Relaxed structures: SrPbSSe

In SrPbSSe, every Pb atom was replaced by Ge or Sn. Each began in the structure of SrPbSSe, and the atoms and the lattice relaxed within its symmetry.

SrPbSSe (P4/mmm), relaxed in r2SCAN (VASP):
{"group": "P4/mmm", "cell": {"a": 4.34, "c": 6.094}, "sites": [["Pb", "1d", 0.5, 0.5, 0.5], ["S", "1b", 0, 0, 0.5], ["Se", "1c", 0.5, 0.5, 0], ["Sr", "1a", 0, 0, 0]]}

SrPbSSe (P4/mmm), relaxed in WC (GPAW):
{"group": "P4/mmm", "cell": {"a": 4.286, "c": 6.019}, "sites": [["Pb", "1d", 0.5, 0.5, 0.5], ["S", "1b", 0, 0, 0.5], ["Se", "1c", 0.5, 0.5, 0], ["Sr", "1a", 0, 0, 0]]}

SrPbSSe (P4/mmm), relaxed in r2SCAN0 (VASP):
{"group": "P4/mmm", "cell": {"a": 4.325, "c": 6.078}, "sites": [["Pb", "1d", 0.5, 0.5, 0.5], ["S", "1b", 0, 0, 0.5], ["Se", "1c", 0.5, 0.5, 0], ["Sr", "1a", 0, 0, 0]]}

SrGeSSe (P4/mmm), unstable to distortion according to a learned potential, relaxed in WC (GPAW):
{"group": "P4/mmm", "cell": {"a": 4.159, "c": 5.744}, "sites": [["Ge", "1d", 0.5, 0.5, 0.5], ["S", "1b", 0, 0, 0.5], ["Se", "1c", 0.5, 0.5, 0], ["Sr", "1a", 0, 0, 0]]}

SrGeSSe (P4/mmm), unstable to distortion according to a learned potential, relaxed in r2SCAN0 (VASP):
{"group": "P4/mmm", "cell": {"a": 4.193, "c": 5.796}, "sites": [["Ge", "1d", 0.5, 0.5, 0.5], ["S", "1b", 0, 0, 0.5], ["Se", "1c", 0.5, 0.5, 0], ["Sr", "1a", 0, 0, 0]]}

SrSnSSe (P4/mmm), unstable to distortion according to a learned potential, relaxed in r2SCAN (VASP):
{"group": "P4/mmm", "cell": {"a": 4.298, "c": 6.007}, "sites": [["S", "1b", 0, 0, 0.5], ["Se", "1c", 0.5, 0.5, 0], ["Sn", "1d", 0.5, 0.5, 0.5], ["Sr", "1a", 0, 0, 0]]}

SrSnSSe (P4/mmm), unstable to distortion according to a learned potential, relaxed in WC (GPAW):
{"group": "P4/mmm", "cell": {"a": 4.245, "c": 5.938}, "sites": [["S", "1b", 0, 0, 0.5], ["Se", "1c", 0.5, 0.5, 0], ["Sn", "1d", 0.5, 0.5, 0.5], ["Sr", "1a", 0, 0, 0]]}

SrSnSSe (P4/mmm), unstable to distortion according to a learned potential, relaxed in r2SCAN0 (VASP):
{"group": "P4/mmm", "cell": {"a": 4.284, "c": 5.995}, "sites": [["S", "1b", 0, 0, 0.5], ["Se", "1c", 0.5, 0.5, 0], ["Sn", "1d", 0.5, 0.5, 0.5], ["Sr", "1a", 0, 0, 0]]}

SrSnSSe (P4/mmm), held on the lattice of SrPbSSe, relaxed in r2SCAN (VASP):
{"group": "P4/mmm", "cell": {"a": 4.34, "c": 6.094}, "sites": [["S", "1b", 0, 0, 0.5], ["Se", "1c", 0.5, 0.5, 0], ["Sn", "1d", 0.5, 0.5, 0.5], ["Sr", "1a", 0, 0, 0]]}

SrSnSSe (P4/mmm), held on the lattice of SrPbSSe, relaxed in WC (GPAW):
{"group": "P4/mmm", "cell": {"a": 4.286, "c": 6.019}, "sites": [["S", "1b", 0, 0, 0.5], ["Se", "1c", 0.5, 0.5, 0], ["Sn", "1d", 0.5, 0.5, 0.5], ["Sr", "1a", 0, 0, 0]]}

SrSnSSe (P4/mmm), held on the lattice of SrPbSSe, relaxed in r2SCAN0 (VASP):
{"group": "P4/mmm", "cell": {"a": 4.325, "c": 6.078}, "sites": [["S", "1b", 0, 0, 0.5], ["Se", "1c", 0.5, 0.5, 0], ["Sn", "1d", 0.5, 0.5, 0.5], ["Sr", "1a", 0, 0, 0]]}
